Relaxed structures: Fe2GaP

Biaxial strain was applied to Fe2GaP in the (001) plane. Positive strain is tensile. Indices refer to the conventional cell of the ordered crystal (P21). The atoms and the rest of the lattice relaxed, so that the only stress is the imposed one.

Fe2GaP (P21), spin-polarized, relaxed in PBEsol (VASP):
{"group": "P2_1", "cell": {"a": 4.505, "b": 4.489, "c": 4.512, "beta": 93.77}, "sites": [["Fe", "2a", 0.0996, 0.1253, 0.1494], ["Fe", "2a", 0.3606, 0.3667, 0.6175], ["Ga", "2a", 0.413, 0.8483, 0.8493], ["P", "2a", 0.0908, 0.6597, 0.3225]]}

Fe2GaP (P21), +1.5% biaxial strain in the (001) plane, spin-polarized, relaxed in PBEsol (VASP):
{"group": "P2_1", "cell": {"a": 4.451, "b": 4.556, "c": 4.572, "beta": 93.7}, "sites": [["Fe", "2a", 0.149, 0.3768, 0.101], ["Fe", "2a", 0.382, 0.6322, 0.6449], ["Ga", "2a", 0.1513, 0.153, 0.5867], ["P", "2a", 0.3242, 0.838, 0.0899]]}

Fe2GaP (P21), +3% biaxial strain in the (001) plane, spin-polarized, relaxed in PBEsol (VASP):
{"group": "P2_1", "cell": {"a": 4.398, "b": 4.624, "c": 4.639, "beta": 93.65}, "sites": [["Fe", "2a", 0.1489, 0.3794, 0.1027], ["Fe", "2a", 0.3816, 0.6307, 0.651], ["Ga", "2a", 0.1521, 0.1539, 0.5859], ["P", "2a", 0.3256, 0.836, 0.0882]]}

Fe2GaP (P21), +4.5% biaxial strain in the (001) plane, spin-polarized, relaxed in PBEsol (VASP):
{"group": "P2_1", "cell": {"a": 4.349, "b": 4.691, "c": 4.707, "beta": 93.62}, "sites": [["Fe", "2a", 0.1491, 0.3823, 0.1047], ["Fe", "2a", 0.3812, 0.6288, 0.6573], ["Ga", "2a", 0.153, 0.1545, 0.5848], ["P", "2a", 0.3268, 0.8344, 0.0859]]}

Fe2GaP (P21), +4.5% biaxial strain in the (001) plane, other dimensions held, spin-polarized, relaxed in PBEsol (VASP):
{"group": "P2_1", "cell": {"a": 4.513, "b": 4.691, "c": 4.707, "beta": 93.94}, "sites": [["Fe", "2a", 0.1464, 0.3839, 0.1039], ["Fe", "2a", 0.3872, 0.6257, 0.6582], ["Ga", "2a", 0.153, 0.1547, 0.5837], ["P", "2a", 0.3219, 0.8356, 0.0829]]}
